Computed properties of CeHgO3 (R-3c)

The starting structure is that of Al2O3 (R-3c), with Al replaced by equal parts of Hg and Ce in one ordered arrangement.

How was it computed?
PBEsol: plane-wave DFT (VASP), gave the structure
B3LYP+D3(BJ): hybrid DFT (our DFT code), at the PBEsol geometry
MACE-MPA-0: machine-learned potential, relaxed for itself

Computing times, on virtual CPUs of a shared Intel Xeon (Granite Rapids) server
Method | k-points | One run
PBEsol (VASP) | 6×6×6 | not given
r2SCAN (our DFT code) | 6×6×6 | 70 s on 1 CPU
B3LYP+D3(BJ) (our DFT code) | 3×3×3 | 1.8 min on 2 CPUs
MACE-MPA-0 | n/a | under 1 s on 1 CPU
One run is the wall time to compute the 10-atom cell from scratch, at fixed geometry with those k-points, plus any analysis of its bands, orbitals and charges, which differs between methods.

Spin-orbit coupling is left out of the properties listed below, though the crystal holds Hg. In PBEsol, the valence edge lies off the points of symmetry and was only roughly located, which at times puts the hole mass 10% or more off.

Where are the atoms?
The crystal is trigonal (R-3c). Its primitive cell in POSCAR format:
CeHgO3
1.0
2.9182 1.6848 5.1694
-2.9182 1.6848 5.1694
0 -3.3696 5.1694
O Ce Hg
6 2 2
Direct
0.2732 0.9 0.5268
0.4 0.7732 0.0268
0.5268 0.2732 0.9
0.9 0.5268 0.2732
0.0268 0.4 0.7732
0.7732 0.0268 0.4
0.15 0.15 0.15
0.65 0.65 0.65
0.4 0.4 0.4
0.9 0.9 0.9

Ce has 6 O at 2.25 Å; Hg has 3 O at 2.18 Å.

What does the calculation predict?
Property | Method and value
Band gap (eV) | PBEsol gives 1.86, B3LYP+D3(BJ) gives 3.63
Formation energy (eV/atom) | PBEsol gives −2.110, MACE-MPA-0 gives −2.222
Volume per atom (Å³) | PBEsol gives 15.25, MACE-MPA-0 gives 15.83
Bulk modulus (GPa) | MACE-MPA-0 gives 119
Harmonic-mean electron mass (m_e) | PBEsol gives 1.372
Harmonic-mean hole mass (m_e) | PBEsol gives 2.47

In PBEsol the gap is indirect; the valence edge is mainly O p.

What is known of its stability?
At 0 K, PBEsol in our DFT code finds no imaginary vibration at the zone centre, though MACE-MPA-0 finds a vibration that is very soft or unstable.